Relaxed structures: GeSe

In a sheet of GeSe, every Se atom was replaced by S or Te. Each began in the structure of GeSe, and the atoms and the in-plane lattice relaxed within its symmetry.

A sheet of GeSe, relaxed in PBE (VASP):
4
Lattice="3.9778 0 0 0 4.2739 0 0 0 15.7788" pbc="T T F"
Se 0.994 2.073 6.588
Ge 2.983 3.841 6.677
Ge 0.994 1.704 9.102
Se 2.983 4.21 9.191
